Relaxed structures: LiAgS

In LiAgS, every S atom was replaced by Se or Te. Each began in the structure of LiAgS, and the atoms and the lattice relaxed within its symmetry.

LiAgS (Cmme), relaxed in PBEsol (VASP):
{"group": "Cmme", "cell": {"a": 5.934, "b": 6.334, "c": 5.899}, "sites": [["Ag", "4f", 0.25, 0.25, 0.5], ["Li", "4a", 0.25, 0, 0], ["S", "4g", 0, 0.25, 0.8109]]}

LiAgS (Cmme), relaxed in r2SCAN (VASP):
{"group": "Cmme", "cell": {"a": 5.963, "b": 6.323, "c": 6.035}, "sites": [["Ag", "4f", 0.25, 0.25, 0.5], ["Li", "4a", 0.25, 0, 0], ["S", "4g", 0, 0.25, 0.8098]]}

LiAgS (Cmme), relaxed in SCAN (VASP):
{"group": "Cmme", "cell": {"a": 5.958, "b": 6.365, "c": 5.983}, "sites": [["Ag", "4f", 0.25, 0.25, 0.5], ["Li", "4a", 0.25, 0, 0], ["S", "4g", 0, 0.25, 0.8102]]}

LiAgS (Cmme), relaxed in r2SCAN-L (VASP):
{"group": "Cmme", "cell": {"a": 5.898, "b": 6.279, "c": 6.124}, "sites": [["Ag", "4f", 0.25, 0.25, 0.5], ["Li", "4a", 0.25, 0, 0], ["S", "4g", 0, 0.25, 0.8119]]}

LiAgS (Cmme), relaxed in BLYP+D3(BJ) (SIESTA):
{"group": "Cmme", "cell": {"a": 5.98, "b": 6.137, "c": 5.858}, "sites": [["Ag", "4f", 0.25, 0.25, 0.5], ["Li", "4a", 0.25, 0, 0], ["S", "4g", 0, 0.25, 0.8242]]}

LiAgSe (Cmme), relaxed in PBEsol (VASP):
{"group": "Cmme", "cell": {"a": 6.112, "b": 6.618, "c": 6.257}, "sites": [["Ag", "4f", 0.25, 0.25, 0.5], ["Li", "4a", 0.25, 0, 0], ["Se", "4g", 0, 0.25, 0.81]]}

LiAgSe (Cmme), relaxed in r2SCAN (VASP):
{"group": "Cmme", "cell": {"a": 6.164, "b": 6.584, "c": 6.388}, "sites": [["Ag", "4f", 0.25, 0.25, 0.5], ["Li", "4a", 0.25, 0, 0], ["Se", "4g", 0, 0.25, 0.8082]]}

LiAgSe (Cmme), relaxed in SCAN (VASP):
{"group": "Cmme", "cell": {"a": 6.078, "b": 6.57, "c": 6.438}, "sites": [["Ag", "4f", 0.25, 0.25, 0.5], ["Li", "4a", 0.25, 0, 0], ["Se", "4g", 0, 0.25, 0.8062]]}

LiAgSe (Cmme), relaxed in r2SCAN-L (VASP):
{"group": "Cmme", "cell": {"a": 6.154, "b": 6.577, "c": 6.402}, "sites": [["Ag", "4f", 0.25, 0.25, 0.5], ["Li", "4a", 0.25, 0, 0], ["Se", "4g", 0, 0.25, 0.8116]]}

LiAgSe (Cmme), relaxed in BLYP+D3(BJ) (SIESTA) (doubtful: it relaxed to a cell whose proportions differ from the given one's by over 8%):
{"group": "Cmme", "cell": {"a": 6.146, "b": 6.249, "c": 6.308}, "sites": [["Ag", "4f", 0.25, 0.25, 0.5], ["Li", "4a", 0.25, 0, 0], ["Se", "4g", 0, 0.25, 0.8193]]}

LiAgTe (Cmme), relaxed in PBEsol (VASP):
{"group": "Cmme", "cell": {"a": 6.281, "b": 7.291, "c": 6.889}, "sites": [["Ag", "4f", 0.25, 0.25, 0.5], ["Li", "4a", 0.25, 0, 0], ["Te", "4g", 0, 0.25, 0.8045]]}

LiAgTe (Cmme), relaxed in r2SCAN (VASP):
{"group": "Cmme", "cell": {"a": 6.447, "b": 7.205, "c": 6.981}, "sites": [["Ag", "4f", 0.25, 0.25, 0.5], ["Li", "4a", 0.25, 0, 0], ["Te", "4g", 0, 0.25, 0.8014]]}

LiAgTe (Cmme), relaxed in SCAN (VASP):
{"group": "Cmme", "cell": {"a": 6.304, "b": 7.248, "c": 7.013}, "sites": [["Ag", "4f", 0.25, 0.25, 0.5], ["Li", "4a", 0.25, 0, 0], ["Te", "4g", 0, 0.25, 0.7999]]}

LiAgTe (Cmme), relaxed in r2SCAN-L (VASP):
{"group": "Cmme", "cell": {"a": 6.442, "b": 7.193, "c": 6.99}, "sites": [["Ag", "4f", 0.25, 0.25, 0.5], ["Li", "4a", 0.25, 0, 0], ["Te", "4g", 0, 0.25, 0.8045]]}

LiAgSe (Cmme), held on the lattice of LiAgS, relaxed in HSE06 (VASP):
{"group": "Cmme", "cell": {"a": 6.015, "b": 6.467, "c": 5.972}, "sites": [["Ag", "4f", 0.25, 0.25, 0.5], ["Li", "4a", 0.25, 0, 0], ["Se", "4g", 0, 0.25, 0.8231]]}

LiAgSe (Cmme), held on the lattice of LiAgS, relaxed in PBEsol (VASP):
{"group": "Cmme", "cell": {"a": 5.934, "b": 6.334, "c": 5.899}, "sites": [["Ag", "4f", 0.25, 0.25, 0.5], ["Li", "4a", 0.25, 0, 0], ["Se", "4g", 0, 0.25, 0.8235]]}

LiAgSe (Cmme), held on the lattice of LiAgS, relaxed in r2SCAN (VASP):
{"group": "Cmme", "cell": {"a": 5.963, "b": 6.323, "c": 6.036}, "sites": [["Ag", "4f", 0.25, 0.25, 0.5], ["Li", "4a", 0.25, 0, 0], ["Se", "4g", 0, 0.25, 0.8204]]}

LiAgSe (Cmme), held on the lattice of LiAgS, relaxed in SCAN (VASP):
{"group": "Cmme", "cell": {"a": 5.957, "b": 6.366, "c": 5.984}, "sites": [["Ag", "4f", 0.25, 0.25, 0.5], ["Li", "4a", 0.25, 0, 0], ["Se", "4g", 0, 0.25, 0.8206]]}

LiAgSe (Cmme), held on the lattice of LiAgS, relaxed in r2SCAN-L (VASP):
{"group": "Cmme", "cell": {"a": 5.898, "b": 6.279, "c": 6.124}, "sites": [["Ag", "4f", 0.25, 0.25, 0.5], ["Li", "4a", 0.25, 0, 0], ["Se", "4g", 0, 0.25, 0.8214]]}

LiAgSe (Cmme), held on the lattice of LiAgS, relaxed in BLYP+D3(BJ) (SIESTA):
{"group": "Cmme", "cell": {"a": 5.98, "b": 6.136, "c": 5.859}, "sites": [["Ag", "4f", 0.25, 0.25, 0.5], ["Li", "4a", 0.25, 0, 0], ["Se", "4g", 0, 0.25, 0.8337]]}
